Relaxed structures: ScNi5Al4

In ScNi5Al4, every Sc atom was replaced by Ti or Hf. Each began in the structure of ScNi5Al4, and the atoms and the lattice relaxed within its symmetry.

ScNi5Al4 (P4/mmm), relaxed in optB88-vdW (VASP):
{"group": "P4/mmm", "cell": {"a": 2.921, "c": 14.921}, "sites": [["Al", "2g", 0, 0, 0.213], ["Al", "2g", 0, 0, 0.4052], ["Ni", "1d", 0.5, 0.5, 0.5], ["Ni", "2h", 0.5, 0.5, 0.1215], ["Ni", "2h", 0.5, 0.5, 0.3112], ["Sc", "1a", 0, 0, 0]]}

ScNi5Al4 (P4/mmm), relaxed in vdW-DF3-opt2 (Quantum ESPRESSO):
{"group": "P4/mmm", "cell": {"a": 2.905, "c": 14.851}, "sites": [["Al", "2g", 0, 0, 0.213], ["Al", "2g", 0, 0, 0.4051], ["Ni", "1d", 0.5, 0.5, 0.5], ["Ni", "2h", 0.5, 0.5, 0.1214], ["Ni", "2h", 0.5, 0.5, 0.311], ["Sc", "1a", 0, 0, 0]]}

ScNi5Al4 (P4/mmm), relaxed in r2SCAN+rVV10 (our DFT code):
{"group": "P4/mmm", "cell": {"a": 2.886, "c": 14.852}, "sites": [["Al", "2g", 0, 0, 0.2143], ["Al", "2g", 0, 0, 0.4055], ["Ni", "1d", 0.5, 0.5, 0.5], ["Ni", "2h", 0.5, 0.5, 0.1232], ["Ni", "2h", 0.5, 0.5, 0.3118], ["Sc", "1a", 0, 0, 0]]}

ScNi5Al4 (P4/mmm), relaxed in HISS+SOC (our DFT code):
{"group": "P4/mmm", "cell": {"a": 2.895, "c": 14.753}, "sites": [["Al", "2g", 0, 0, 0.2151], ["Al", "2g", 0, 0, 0.406], ["Ni", "1d", 0.5, 0.5, 0.5], ["Ni", "2h", 0.5, 0.5, 0.1252], ["Ni", "2h", 0.5, 0.5, 0.313], ["Sc", "1a", 0, 0, 0]]}

TiNi5Al4 (P4/mmm), relaxed in PBEsol (our DFT code):
{"group": "P4/mmm", "cell": {"a": 2.862, "c": 14.657}, "sites": [["Al", "2g", 0, 0, 0.2065], ["Al", "2g", 0, 0, 0.4028], ["Ni", "1d", 0.5, 0.5, 0.5], ["Ni", "2h", 0.5, 0.5, 0.1093], ["Ni", "2h", 0.5, 0.5, 0.3059], ["Ti", "1a", 0, 0, 0]]}

TiNi5Al4 (P4/mmm), relaxed in vdW-DF3-opt2 (Quantum ESPRESSO):
{"group": "P4/mmm", "cell": {"a": 2.875, "c": 14.699}, "sites": [["Al", "2g", 0, 0, 0.2065], ["Al", "2g", 0, 0, 0.4028], ["Ni", "1d", 0.5, 0.5, 0.5], ["Ni", "2h", 0.5, 0.5, 0.1092], ["Ni", "2h", 0.5, 0.5, 0.306], ["Ti", "1a", 0, 0, 0]]}

TiNi5Al4 (P4/mmm), relaxed in r2SCAN+rVV10 (our DFT code):
{"group": "P4/mmm", "cell": {"a": 2.859, "c": 14.652}, "sites": [["Al", "2g", 0, 0, 0.2072], ["Al", "2g", 0, 0, 0.4029], ["Ni", "1d", 0.5, 0.5, 0.5], ["Ni", "2h", 0.5, 0.5, 0.11], ["Ni", "2h", 0.5, 0.5, 0.3063], ["Ti", "1a", 0, 0, 0]]}

TiNi5Al4 (P4/mmm), relaxed in HSE06 (our DFT code):
{"group": "P4/mmm", "cell": {"a": 2.884, "c": 14.544}, "sites": [["Al", "2g", 0, 0, 0.2064], ["Al", "2g", 0, 0, 0.4024], ["Ni", "1d", 0.5, 0.5, 0.5], ["Ni", "2h", 0.5, 0.5, 0.1072], ["Ni", "2h", 0.5, 0.5, 0.306], ["Ti", "1a", 0, 0, 0]]}

TiNi5Al4 (P4/mmm), relaxed in HISS+SOC (our DFT code):
{"group": "P4/mmm", "cell": {"a": 2.869, "c": 14.512}, "sites": [["Al", "2g", 0, 0, 0.207], ["Al", "2g", 0, 0, 0.4026], ["Ni", "1d", 0.5, 0.5, 0.5], ["Ni", "2h", 0.5, 0.5, 0.1089], ["Ni", "2h", 0.5, 0.5, 0.3063], ["Ti", "1a", 0, 0, 0]]}

HfNi5Al4 (P4/mmm), relaxed in PBEsol (our DFT code):
{"group": "P4/mmm", "cell": {"a": 2.898, "c": 14.815}, "sites": [["Al", "2g", 0, 0, 0.2147], ["Al", "2g", 0, 0, 0.4056], ["Hf", "1a", 0, 0, 0], ["Ni", "1d", 0.5, 0.5, 0.5], ["Ni", "2h", 0.5, 0.5, 0.1227], ["Ni", "2h", 0.5, 0.5, 0.3118]]}

HfNi5Al4 (P4/mmm), relaxed in optB88-vdW (VASP):
{"group": "P4/mmm", "cell": {"a": 2.93, "c": 14.902}, "sites": [["Al", "2g", 0, 0, 0.2146], ["Al", "2g", 0, 0, 0.4056], ["Hf", "1a", 0, 0, 0], ["Ni", "1d", 0.5, 0.5, 0.5], ["Ni", "2h", 0.5, 0.5, 0.1226], ["Ni", "2h", 0.5, 0.5, 0.312]]}

HfNi5Al4 (P4/mmm), relaxed in vdW-DF3-opt2 (Quantum ESPRESSO):
{"group": "P4/mmm", "cell": {"a": 2.911, "c": 14.841}, "sites": [["Al", "2g", 0, 0, 0.2145], ["Al", "2g", 0, 0, 0.4055], ["Hf", "1a", 0, 0, 0], ["Ni", "1d", 0.5, 0.5, 0.5], ["Ni", "2h", 0.5, 0.5, 0.1223], ["Ni", "2h", 0.5, 0.5, 0.3117]]}

HfNi5Al4 (P4/mmm), relaxed in r2SCAN+rVV10 (our DFT code):
{"group": "P4/mmm", "cell": {"a": 2.899, "c": 14.779}, "sites": [["Al", "2g", 0, 0, 0.215], ["Al", "2g", 0, 0, 0.4057], ["Hf", "1a", 0, 0, 0], ["Ni", "1d", 0.5, 0.5, 0.5], ["Ni", "2h", 0.5, 0.5, 0.1228], ["Ni", "2h", 0.5, 0.5, 0.3119]]}

HfNi5Al4 (P4/mmm), relaxed in HSE06 (our DFT code):
{"group": "P4/mmm", "cell": {"a": 2.921, "c": 14.725}, "sites": [["Al", "2g", 0, 0, 0.2157], ["Al", "2g", 0, 0, 0.4054], ["Hf", "1a", 0, 0, 0], ["Ni", "1d", 0.5, 0.5, 0.5], ["Ni", "2h", 0.5, 0.5, 0.1239], ["Ni", "2h", 0.5, 0.5, 0.3127]]}

HfNi5Al4 (P4/mmm), relaxed in HISS+SOC (our DFT code):
{"group": "P4/mmm", "cell": {"a": 2.911, "c": 14.661}, "sites": [["Al", "2g", 0, 0, 0.2155], ["Al", "2g", 0, 0, 0.4054], ["Hf", "1a", 0, 0, 0], ["Ni", "1d", 0.5, 0.5, 0.5], ["Ni", "2h", 0.5, 0.5, 0.1238], ["Ni", "2h", 0.5, 0.5, 0.3126]]}

TiNi5Al4 (P4/mmm), held on the lattice of ScNi5Al4, relaxed in r2SCAN (our DFT code):
{"group": "P4/mmm", "cell": {"a": 2.894, "c": 14.881}, "sites": [["Al", "2g", 0, 0, 0.2071], ["Al", "2g", 0, 0, 0.403], ["Ni", "1d", 0.5, 0.5, 0.5], ["Ni", "2h", 0.5, 0.5, 0.1097], ["Ni", "2h", 0.5, 0.5, 0.3063], ["Ti", "1a", 0, 0, 0]]}

TiNi5Al4 (P4/mmm), held on the lattice of ScNi5Al4, relaxed in PBEsol (our DFT code):
{"group": "P4/mmm", "cell": {"a": 2.892, "c": 14.818}, "sites": [["Al", "2g", 0, 0, 0.2063], ["Al", "2g", 0, 0, 0.4027], ["Ni", "1d", 0.5, 0.5, 0.5], ["Ni", "2h", 0.5, 0.5, 0.1087], ["Ni", "2h", 0.5, 0.5, 0.3059], ["Ti", "1a", 0, 0, 0]]}

TiNi5Al4 (P4/mmm), held on the lattice of ScNi5Al4, relaxed in vdW-DF3-opt2 (Quantum ESPRESSO):
{"group": "P4/mmm", "cell": {"a": 2.905, "c": 14.851}, "sites": [["Al", "2g", 0, 0, 0.2063], ["Al", "2g", 0, 0, 0.4028], ["Ni", "1d", 0.5, 0.5, 0.5], ["Ni", "2h", 0.5, 0.5, 0.1085], ["Ni", "2h", 0.5, 0.5, 0.3061], ["Ti", "1a", 0, 0, 0]]}

TiNi5Al4 (P4/mmm), held on the lattice of ScNi5Al4, relaxed in r2SCAN+rVV10 (our DFT code):
{"group": "P4/mmm", "cell": {"a": 2.886, "c": 14.853}, "sites": [["Al", "2g", 0, 0, 0.207], ["Al", "2g", 0, 0, 0.4029], ["Ni", "1d", 0.5, 0.5, 0.5], ["Ni", "2h", 0.5, 0.5, 0.1096], ["Ni", "2h", 0.5, 0.5, 0.3062], ["Ti", "1a", 0, 0, 0]]}

TiNi5Al4 (P4/mmm), held on the lattice of ScNi5Al4, relaxed in HSE06 (our DFT code):
{"group": "P4/mmm", "cell": {"a": 2.906, "c": 14.806}, "sites": [["Al", "2g", 0, 0, 0.2064], ["Al", "2g", 0, 0, 0.4024], ["Ni", "1d", 0.5, 0.5, 0.5], ["Ni", "2h", 0.5, 0.5, 0.1072], ["Ni", "2h", 0.5, 0.5, 0.3061], ["Ti", "1a", 0, 0, 0]]}

TiNi5Al4 (P4/mmm), held on the lattice of ScNi5Al4, relaxed in HISS+SOC (our DFT code):
{"group": "P4/mmm", "cell": {"a": 2.897, "c": 14.738}, "sites": [["Al", "2g", 0, 0, 0.2067], ["Al", "2g", 0, 0, 0.4025], ["Ni", "1d", 0.5, 0.5, 0.5], ["Ni", "2h", 0.5, 0.5, 0.1083], ["Ni", "2h", 0.5, 0.5, 0.3063], ["Ti", "1a", 0, 0, 0]]}
